Computed properties of Ta4CN3 (P2/m)

This crystal was modelled from Nb4CN3 (P2/m; itself made from NbN by substitution) by replacing Nb by Ta.

Method
r2SCAN: meta-GGA DFT, gave the structure
PBEsol: plane-wave DFT, relaxed for itself

Computing times, on virtual CPUs of a shared AMD EPYC server
Method | k-points | One run
r2SCAN | 7×12×7 | 79 s on 1 CPU
PBEsol | 7×12×7 | 49 s on 1 CPU
r2SCAN+SOC | 7×12×7 | 89 s on 2 CPUs
HSE06 | 6×10×6 | 67 s on 4 CPUs
HSE12 | 6×10×6 | 80 s on 4 CPUs
One run is the wall time to compute the 8-atom cell from scratch, at fixed geometry with those k-points, plus any analysis of its bands, orbitals and charges, which differs between methods.

The formation energy's elemental references include diamond-cubic C. The resistivity is only the part that phonons cause in a perfect, ordered crystal, by the Boltzmann equation with harmonic phonons and no thermal expansion. In tests, half of 74 compounds measured 1.1 to 2 times r2SCAN's value, or 1.2 to 2.1 times PBEsol's, in part from their defects. A quarter measured more, carbides often several times as much, and a few about a third less than was computed. Spin-orbit coupling is left out, and can matter with Ta: in tests with Ta, W, Re, Ir and Pt, leaving it out put the resistivity 4 to 36% low. The mean over directions is the inverse of the mean conductivity, and is near a polycrystal's value.

Structure
data_Ta4CN3
_symmetry_space_group_name_H-M 'P2/m'
_symmetry_Int_Tables_number 10
_cell_length_a 5.164
_cell_length_b 2.985
_cell_length_c 5.547
_cell_angle_alpha 90
_cell_angle_beta 90.04
_cell_angle_gamma 90
loop_
_atom_site_label
_atom_site_fract_x
_atom_site_fract_y
_atom_site_fract_z
C1 0.5 0.5 0
N1 0 0 0.5
N2 0 0 0
N3 0.5 0.5 0.5
Ta1 0.1678 0.5 0.2496
Ta2 0.6652 0 0.2452

Stability
At 0 K, r2SCAN finds no imaginary vibration in a supercell of 128 atoms.

Properties
Property | r2SCAN | PBEsol
Formation energy (eV/atom) | −1.108 | −1.110
Volume per atom (Å³) | 10.69 | 10.53
Resistivity from phonons at 300 K (mean over directions), in μΩ cm | 26.1 | 20.2
Bulk modulus (GPa) | n/a | 357

It has no band gap in r2SCAN, and the states at the Fermi level are mainly Ta d. It has none in HSE06 or HSE12 either.